Crystal record: Mg2ZnCd5O8 (Pm)

This crystal was derived from MgZn3O4 (Pm; itself made from ZnO by substitution) by replacing 83.3% of the Zn by Cd in an ordered pattern.

Method
Structure relaxed by r2SCAN in the program VASP. Also run on that structure: the hybrid HSE06@PBE (GPAW). Relaxed separately: PBEsol (VASP).

Computing times, on virtual CPUs of a shared server
Method | k-points | One run
r2SCAN (VASP) | 4×7×2 | not given
r2SCAN (GPAW) | 4×7×2 | 11 min on 8 CPUs
PBEsol (VASP) | 4×7×2 | not given
HSE06@PBE (GPAW) | 3×4×1 | 3.3 min on 4 CPUs
One run is the wall time to compute the 16-atom cell from scratch, at fixed geometry with those k-points, plus any analysis of its bands, orbitals and charges, which differs between methods.

Properties
Property | r2SCAN | HSE06@PBE | PBEsol
Band gap (eV) | 0.63 | 1.57 | 0.19
Formation energy (eV/atom) | −1.641 | n/a | −1.472
Volume per atom (Å³) | 14.58 | n/a | 14.49
Harmonic-mean electron mass (m_e) | 0.168 | n/a | n/a

In r2SCAN the gap is direct; the valence edge is mainly O p; the conduction edge is mainly Cd s and O s.

Stability
At 0 K, the machine-learned potential MACE-MPA-0+D3(BJ) finds no imaginary vibration in a supercell of 32 atoms. Its r2SCAN energy of mixing from MgZn3O4 and MgCd3O4 in the Pm structure is +8 meV/atom.

Structure
Monoclinic, Pm (No. 6), with a = 6.026 Å, b = 3.416 Å, c = 11.475 Å, β = 99.1°
O 1b (0.219, 1/2, 0.0773), 1a (0.411, 0, 0.2999), 1b (0.711, 1/2, 0.5523), 1a (0.937, 0, 0.8185), 1a (0.660, 0, 0.0558), 1b (0.970, 1/2, 0.3181), 1a (0.161, 0, 0.5521), 1b (0.438, 1/2, 0.8306)
Mg 1b (0.254, 1/2, 0.2503), 1b (0.498, 1/2, 0.0050)
Cd 1a (0.005, 0, 0.0104), 1a (0.493, 0, 0.4923), 1b (0.740, 1/2, 0.7467), 1a (0.751, 0, 0.2505), 1a (0.248, 0, 0.7471)
Zn 1b (0.003, 1/2, 0.4932)